In7AlN8 (Amm2)

This crystal was modelled from In7AlSb8 (Amm2; itself made from InSb by substitution) by replacing Sb by N.

How was it computed?
Structure relaxed by r2SCAN in our DFT code. Also run on that structure: the hybrid HSE06 (VASP). Relaxed separately: PBEsol (our DFT code).

Computing times, on virtual CPUs of a shared AMD EPYC server
Method | k-points | One run
r2SCAN (our DFT code) | 4×4×4 | 71 s on 1 CPU
r2SCAN (VASP) | 4×4×4 | not given
PBEsol (our DFT code) | 4×4×4 | 41 s on 1 CPU
HSE06 (VASP) | 2×2×2 | not given
HSE12 (VASP) | 2×2×2 | not given
One run is the wall time to compute the 16-atom cell from scratch, at fixed geometry with those k-points, plus any analysis of its bands, orbitals and charges, which differs between methods.

The hardness isn't simulated, but is estimated as 0.151 times the shear modulus, by Teter's empirical rule. In tests on known covalent crystals, that was typically within 20% of the measured hardness, and at times 50% off. It leaves out the hardening of real samples by alloying, dopants and other defects.

What does the calculation predict?
Band gap (eV): r2SCAN gives 0.26, HSE06 gives 0.95, PBEsol gives 0.00
Formation energy (eV/atom): r2SCAN gives −0.250, PBEsol gives −0.147
Volume per atom (Å³): r2SCAN gives 14.86, PBEsol gives 14.78
Bulk modulus (GPa): PBEsol gives 142
Vickers hardness estimate (GPa): PBEsol gives 8.7
Shear modulus (GPa): PBEsol gives 58

The r2SCAN gap is so narrow that the bands may be crossed or inverted. The hybrid HSE12 in the program VASP disagrees on the band gap, giving 1.28 eV.

What is known of its stability?
At 0 K, PBEsol finds no imaginary vibration at the zone centre.

Where are the atoms?
Orthorhombic, Amm2 (No. 38), with a = 6.966 Å, b = 6.957 Å, c = 9.811 Å
Al 2b (1/2, 0, 0.501)
In 8f (0.257, 0.250, 0.250), 2a (0, 0, 0.000), 2a (0, 0, 0.501), 2b (1/2, 0, 0.998)
N 4d (0, 0.251, 0.371), 4c (0.251, 0, 0.124), 4e (1/2, 0.227, 0.388), 4c (0.274, 0, 0.615)

Al has 4 N at 1.93 Å; In has 4 N at 2.13 to 2.22 Å.